Relaxed structures: Hf2Ni3CuAl2

Films of Hf2Ni3CuAl2 with (11-20) faces were cut to different thicknesses. Each has the bulk's composition, and bare surfaces. The in-plane lattice was held at the bulk's, and all atoms relaxed.

Hf2Ni3CuAl2 (P3m1), relaxed in r2SCAN+rVV10:
{"group": "P3m1", "cell": {"a": 4.074, "c": 7.945}, "sites": [["Al", "1c", "2/3", "1/3", 0.2439], ["Al", "1c", "2/3", "1/3", 0.7284], ["Cu", "1b", "1/3", "2/3", 0.8275], ["Hf", "1a", 0, 0, 0.9997], ["Hf", "1b", "1/3", "2/3", 0.4876], ["Ni", "1a", 0, 0, 0.3271], ["Ni", "1a", 0, 0, 0.6625], ["Ni", "1b", "1/3", "2/3", 0.1551]]}

The (11-20) surface of Hf2Ni3CuAl2 (P3m1), 4.1 Å film, relaxed in r2SCAN:
16
Lattice="7.9719 0 0 0 7.075 0 0 0 15.0394" pbc="T T F"
Cu 1.359 1.203 6.38
Ni 5.388 3.521 6.545
Al 2.049 5.838 6.47
Al 6.081 5.92 6.451
Ni 6.749 1.234 6.565
Ni 2.696 3.476 6.59
Hf 0.037 3.561 6.72
Hf 4.086 1.19 6.788
Hf 0.037 0.023 8.319
Hf 4.086 4.728 8.251
Ni 2.696 7.013 8.449
Ni 6.749 4.771 8.475
Ni 5.388 7.059 8.494
Al 2.049 2.3 8.57
Al 6.081 2.382 8.588
Cu 1.359 4.741 8.66

The (11-20) surface of Hf2Ni3CuAl2 (P3m1), 4.1 Å film, relaxed in PBEsol:
16
Lattice="7.9056 0 0 0 7.0638 0 0 0 15.0394" pbc="T T F"
Cu 1.345 1.208 6.379
Al 6.028 5.91 6.436
Ni 5.338 3.508 6.547
Al 2.04 5.83 6.455
Ni 6.688 1.241 6.565
Ni 2.679 3.463 6.589
Hf 0.039 3.555 6.726
Hf 4.051 1.186 6.78
Hf 0.039 0.023 8.313
Hf 4.051 4.718 8.259
Ni 6.688 4.772 8.474
Ni 2.679 6.995 8.451
Ni 5.338 7.04 8.492
Al 2.04 2.298 8.584
Al 6.028 2.378 8.603
Cu 1.345 4.74 8.66

The (11-20) surface of Hf2Ni3CuAl2 (P3m1), 4.1 Å film, relaxed in r2SCAN+rVV10:
16
Lattice="7.9448 0 0 0 7.0571 0 0 0 15.0394" pbc="T T F"
Cu 1.355 1.201 6.383
Al 6.059 5.906 6.443
Ni 5.368 3.511 6.546
Al 2.046 5.823 6.459
Ni 6.724 1.233 6.566
Ni 2.687 3.464 6.592
Hf 0.038 3.551 6.719
Hf 4.072 1.186 6.783
Hf 0.038 0.023 8.32
Hf 4.072 4.715 8.256
Ni 2.687 6.992 8.447
Ni 6.724 4.761 8.473
Ni 5.368 7.04 8.493
Al 2.046 2.295 8.58
Al 6.059 2.377 8.596
Cu 1.355 4.73 8.657

The (11-20) surface of Hf2Ni3CuAl2 (P3m1), 6.1 Å film, relaxed in r2SCAN:
24
Lattice="7.9719 0 0 0 7.075 0 0 0 17.0788" pbc="T T F"
Al 2.213 5.873 6.404
Cu 1.345 1.174 6.467
Al 6.01 5.909 6.45
Ni 6.756 1.18 6.6
Ni 2.691 3.509 6.604
Hf 0.016 3.56 6.578
Ni 5.356 3.551 6.604
Hf 4.075 1.205 6.676
Hf 0.004 0.018 8.539
Al 2.025 2.338 8.539
Al 6.098 2.367 8.539
Hf 4.081 4.645 8.539
Ni 6.759 4.75 8.539
Cu 1.381 4.768 8.539
Ni 2.707 7.045 8.539
Ni 5.355 7.05 8.539
Hf 4.075 1.205 10.402
Ni 6.756 1.18 10.478
Ni 2.691 3.509 10.475
Hf 0.016 3.56 10.501
Ni 5.356 3.551 10.475
Cu 1.345 1.174 10.612
Al 6.01 5.909 10.628
Al 2.213 5.873 10.675

The (11-20) surface of Hf2Ni3CuAl2 (P3m1), 6.1 Å film, relaxed in PBEsol:
24
Lattice="7.9056 0 0 0 7.0638 0 0 0 17.0788" pbc="T T F"
Al 2.183 5.864 6.4
Al 5.968 5.9 6.444
Cu 1.329 1.177 6.469
Ni 6.703 1.183 6.603
Ni 2.677 3.499 6.606
Ni 5.3 3.541 6.606
Hf 0.016 3.559 6.572
Hf 4.044 1.199 6.674
Hf 0.011 0.009 8.539
Al 2.004 2.333 8.539
Al 6.051 2.365 8.539
Hf 4.046 4.65 8.539
Ni 6.704 4.738 8.539
Cu 1.367 4.754 8.539
Ni 2.69 7.034 8.539
Ni 5.311 7.039 8.539
Hf 4.044 1.199 10.405
Ni 6.703 1.183 10.476
Ni 2.677 3.499 10.473
Ni 5.3 3.541 10.473
Hf 0.016 3.559 10.507
Cu 1.329 1.177 10.61
Al 5.968 5.9 10.635
Al 2.183 5.864 10.679

The (11-20) surface of Hf2Ni3CuAl2 (P3m1), 6.1 Å film, relaxed in r2SCAN+rVV10:
24
Lattice="7.9448 0 0 0 7.0571 0 0 0 17.0788" pbc="T T F"
Al 2.204 5.857 6.399
Al 5.989 5.895 6.446
Cu 1.339 1.171 6.471
Ni 6.734 1.178 6.602
Ni 2.685 3.499 6.605
Ni 5.335 3.541 6.606
Hf 0.017 3.553 6.577
Hf 4.062 1.202 6.677
Hf 0.006 0.015 8.539
Al 2.016 2.332 8.539
Al 6.08 2.361 8.539
Hf 4.067 4.636 8.539
Ni 6.735 4.739 8.539
Cu 1.377 4.756 8.539
Ni 2.697 7.025 8.539
Ni 5.337 7.03 8.539
Hf 4.062 1.202 10.401
Ni 6.734 1.178 10.477
Ni 2.685 3.499 10.474
Ni 5.335 3.541 10.473
Hf 0.017 3.553 10.502
Cu 1.339 1.171 10.608
Al 5.989 5.895 10.633
Al 2.204 5.857 10.679

The (11-20) surface of Hf2Ni3CuAl2 (P3m1), 8.2 Å film, relaxed in r2SCAN:
32
Lattice="7.9719 0 0 0 7.075 0 0 0 19.1181" pbc="T T F"
Al 2.175 5.86 6.448
Cu 1.36 1.186 6.472
Al 6.006 5.908 6.486
Ni 6.742 1.191 6.59
Hf 0.015 3.545 6.582
Ni 2.703 3.515 6.598
Ni 5.359 3.548 6.604
Hf 4.083 1.216 6.669
Hf 0.011 0.01 8.467
Al 2.093 2.352 8.54
Hf 4.079 4.683 8.514
Ni 6.752 4.727 8.541
Ni 2.704 7.061 8.533
Al 6.083 2.362 8.554
Cu 1.363 4.726 8.56
Ni 5.362 7.069 8.561
Hf 4.079 1.145 10.604
Cu 1.363 1.188 10.558
Ni 6.752 1.189 10.577
Ni 2.704 3.524 10.586
Ni 5.362 3.531 10.557
Al 2.093 5.89 10.578
Al 6.083 5.899 10.564
Hf 0.011 3.548 10.652
Hf 4.083 4.754 12.449
Hf 0.015 0.007 12.536
Ni 5.359 0.011 12.514
Ni 6.742 4.729 12.528
Ni 2.703 7.052 12.52
Al 6.006 2.37 12.632
Cu 1.36 4.724 12.646
Al 2.175 2.322 12.67

The (11-20) surface of Hf2Ni3CuAl2 (P3m1), 8.2 Å film, relaxed in PBEsol:
32
Lattice="7.9056 0 0 0 7.0638 0 0 0 19.1181" pbc="T T F"
Al 2.157 5.854 6.444
Cu 1.345 1.19 6.471
Al 5.957 5.898 6.48
Ni 6.687 1.195 6.594
Hf 0.017 3.541 6.58
Ni 2.686 3.505 6.602
Ni 5.309 3.537 6.61
Hf 4.049 1.215 6.668
Hf 0.017 0.009 8.465
Al 2.068 2.347 8.545
Hf 4.043 4.675 8.517
Ni 6.698 4.718 8.54
Ni 2.688 7.05 8.533
Al 6.035 2.358 8.56
Cu 1.347 4.716 8.556
Ni 5.314 7.057 8.558
Hf 4.043 1.143 10.602
Cu 1.347 1.184 10.562
Ni 6.698 1.186 10.578
Ni 2.688 3.519 10.586
Ni 5.314 3.525 10.56
Al 2.068 5.878 10.573
Al 6.035 5.89 10.558
Hf 0.017 3.541 10.653
Hf 0.017 0.009 12.539
Ni 5.309 0.006 12.508
Hf 4.049 4.747 12.45
Ni 6.687 4.727 12.525
Ni 2.686 7.037 12.516
Al 5.957 2.366 12.638
Cu 1.345 4.722 12.647
Al 2.157 2.322 12.675

The (11-20) surface of Hf2Ni3CuAl2 (P3m1), 8.2 Å film, relaxed in r2SCAN+rVV10:
32
Lattice="7.9448 0 0 0 7.0571 0 0 0 19.1181" pbc="T T F"
Al 2.168 5.846 6.444
Cu 1.354 1.183 6.478
Al 5.985 5.893 6.484
Ni 6.721 1.189 6.594
Hf 0.016 3.536 6.581
Ni 2.697 3.505 6.602
Ni 5.337 3.539 6.609
Hf 4.069 1.213 6.67
Hf 0.013 0.01 8.473
Al 2.083 2.346 8.543
Hf 4.064 4.672 8.522
Ni 6.729 4.716 8.542
Ni 2.695 7.042 8.534
Al 6.063 2.356 8.556
Cu 1.358 4.714 8.558
Ni 5.344 7.05 8.561
Hf 4.064 1.143 10.596
Cu 1.358 1.186 10.56
Ni 6.729 1.187 10.577
Hf 0.013 3.539 10.645
Ni 2.695 3.514 10.584
Ni 5.344 3.521 10.557
Al 2.083 5.874 10.575
Al 6.063 5.884 10.562
Hf 4.069 4.742 12.448
Hf 0.016 0.007 12.537
Ni 5.337 0.011 12.51
Ni 6.721 4.717 12.524
Ni 2.697 7.033 12.516
Al 5.985 2.365 12.635
Cu 1.354 4.712 12.64
Al 2.168 2.317 12.674

The (11-20) surface of Hf2Ni3CuAl2 (P3m1), 10.2 Å film, relaxed in r2SCAN:
40
Lattice="7.9719 0 0 0 7.075 0 0 0 21.1575" pbc="T T F"
Al 2.189 5.864 6.426
Cu 1.356 1.185 6.472
Al 5.992 5.917 6.477
Ni 6.747 1.193 6.594
Ni 2.703 3.511 6.594
Hf 0.013 3.551 6.559
Ni 5.353 3.555 6.6
Hf 4.083 1.218 6.657
Hf 0.011 0.003 8.473
Al 2.083 2.344 8.546
Cu 1.372 4.736 8.542
Hf 4.079 4.677 8.52
Ni 6.746 4.737 8.531
Ni 2.709 7.056 8.528
Al 6.082 2.362 8.559
Ni 5.359 7.066 8.562
Cu 1.36 1.143 10.579
Hf 4.077 1.209 10.579
Ni 6.741 1.162 10.579
Hf 0.01 3.527 10.579
Ni 2.685 3.539 10.579
Ni 5.369 3.543 10.579
Al 2.169 5.894 10.579
Al 6.055 5.89 10.579
Al 2.083 2.344 12.611
Al 6.082 2.362 12.599
Cu 1.372 4.736 12.615
Hf 4.079 4.677 12.637
Ni 6.746 4.737 12.627
Ni 2.709 7.056 12.629
Ni 5.359 7.066 12.595
Hf 0.011 0.003 12.685
Hf 4.083 1.218 14.5
Ni 6.747 1.193 14.563
Ni 2.703 3.511 14.564
Hf 0.013 3.551 14.598
Ni 5.353 3.555 14.557
Cu 1.356 1.185 14.685
Al 2.189 5.864 14.731
Al 5.992 5.917 14.68

The (11-20) surface of Hf2Ni3CuAl2 (P3m1), 10.2 Å film, relaxed in PBEsol:
40
Lattice="7.9056 0 0 0 7.0638 0 0 0 21.1575" pbc="T T F"
Al 2.173 5.859 6.426
Cu 1.341 1.188 6.476
Al 5.943 5.909 6.473
Ni 6.694 1.197 6.599
Hf 0.014 3.547 6.557
Ni 2.685 3.501 6.6
Ni 5.302 3.544 6.609
Hf 4.051 1.217 6.661
Cu 1.357 4.726 8.539
Hf 4.044 4.672 8.527
Ni 6.692 4.729 8.529
Ni 2.693 7.045 8.53
Hf 0.016 7.062 8.475
Al 2.057 2.339 8.553
Al 6.035 2.358 8.567
Ni 5.312 7.055 8.564
Cu 1.341 1.142 10.579
Hf 4.041 1.2 10.579
Ni 6.69 1.159 10.579
Hf 0.015 3.528 10.579
Ni 2.673 3.532 10.579
Ni 5.318 3.539 10.579
Al 2.135 5.883 10.579
Al 6.011 5.88 10.579
Al 2.057 2.339 12.605
Al 6.035 2.358 12.591
Cu 1.357 4.726 12.618
Hf 4.044 4.672 12.631
Ni 6.692 4.729 12.628
Ni 2.693 7.045 12.627
Ni 5.312 7.055 12.594
Hf 0.016 7.062 12.682
Hf 4.051 1.217 14.497
Ni 5.302 3.544 14.548
Ni 6.694 1.197 14.558
Hf 0.014 3.547 14.601
Ni 2.685 3.501 14.558
Cu 1.341 1.188 14.682
Al 2.173 5.859 14.731
Al 5.943 5.909 14.684

The (11-20) surface of Hf2Ni3CuAl2 (P3m1), 10.2 Å film, relaxed in r2SCAN+rVV10:
40
Lattice="7.9448 0 0 0 7.0571 0 0 0 21.1575" pbc="T T F"
Al 2.183 5.85 6.427
Cu 1.35 1.182 6.48
Al 5.972 5.902 6.477
Ni 6.726 1.19 6.6
Hf 0.014 3.542 6.561
Ni 2.697 3.502 6.6
Ni 5.331 3.546 6.607
Hf 4.07 1.215 6.66
Hf 0.012 0.002 8.481
Cu 1.367 4.724 8.544
Hf 4.065 4.666 8.529
Ni 6.723 4.726 8.534
Ni 2.7 7.037 8.532
Al 2.075 2.338 8.55
Al 6.061 2.356 8.563
Ni 5.34 7.048 8.565
Cu 1.354 1.142 10.579
Hf 4.063 1.202 10.579
Ni 6.719 1.16 10.579
Hf 0.012 3.522 10.579
Ni 2.678 3.529 10.579
Ni 5.35 3.533 10.579
Al 2.156 5.879 10.579
Al 6.034 5.875 10.579
Al 2.075 2.338 12.607
Al 6.061 2.356 12.595
Cu 1.367 4.724 12.613
Hf 4.065 4.666 12.628
Ni 6.723 4.726 12.624
Ni 2.7 7.037 12.626
Ni 5.34 7.048 12.593
Hf 0.012 0.002 12.677
Hf 4.07 1.215 14.498
Ni 6.726 1.19 14.558
Hf 0.014 3.542 14.596
Ni 2.697 3.502 14.558
Ni 5.331 3.546 14.551
Cu 1.35 1.182 14.677
Al 2.183 5.85 14.731
Al 5.972 5.902 14.681
